Tetragonal NdInOS from first principles

This crystal was built from NdCuOS (P4/nmm) by replacing Cu by Na, then replacing Na by In.

VASP relaxed the cell in PBEsol, with PBE PAW potentials (O, S, In_d, Nd), a 520 eV cutoff, Gaussian smearing of 0.1 eV. A copy was also relaxed with the machine-learned potential MACE-MPA-0.

Computing times, on virtual CPUs of a shared server
Method | k-points | One run
PBEsol (VASP) | 10×10×4 | 3.8 min on 12 CPUs
MACE-MPA-0 | n/a | under 1 s on 1 CPU
One run is the wall time to compute the 8-atom cell from scratch, at fixed geometry with those k-points, plus any analysis of its bands, orbitals and charges, which differs between methods.

A machine-learned potential finds that this structure, once disturbed, distorts and gains at least 165 meV per atom. The density of states is a broadened average over interpolated bands, and can be 20% or more from the value at the Fermi level itself. The formation energy's elemental references include the S8 molecule. PBEsol: Without U the 4f levels lie too near the Fermi level. The spins were started parallel, and another order may lie lower.

Method | Formation energy (eV/atom) | Spin moment per atom (μB) | Volume per atom (Å³) | Density of states at E_F (states/eV per atom)
PBEsol | −1.872 | 0.70 | 19.57 | 1.65
MACE-MPA-0 | −1.884 | n/a | 20.86 | n/a

It has no band gap in PBEsol, and the states at the Fermi level are mainly Nd f.

At 0 K, MACE-MPA-0 finds it unstable, with imaginary vibration at the zone centre (down to 97i cm⁻¹).

The crystal is tetragonal (P4/nmm). Its primitive cell in JSON:
{"lattice_angstrom": [[3.9393, 0.0, 0.0], [0.0, 3.9393, 0.0], [0.0, 0.0, 10.0913]], "species": ["O", "O", "S", "S", "In", "In", "Nd", "Nd"], "fractional": [[0.5, 0.5, 0.0], [0.0, 0.0, 0.0], [0.5, 0.0, 0.7432], [0.0, 0.5, 0.2568], [0.5, 0.5, 0.5], [0.0, 0.0, 0.5], [0.5, 0.0, 0.1157], [0.0, 0.5, 0.8843]]}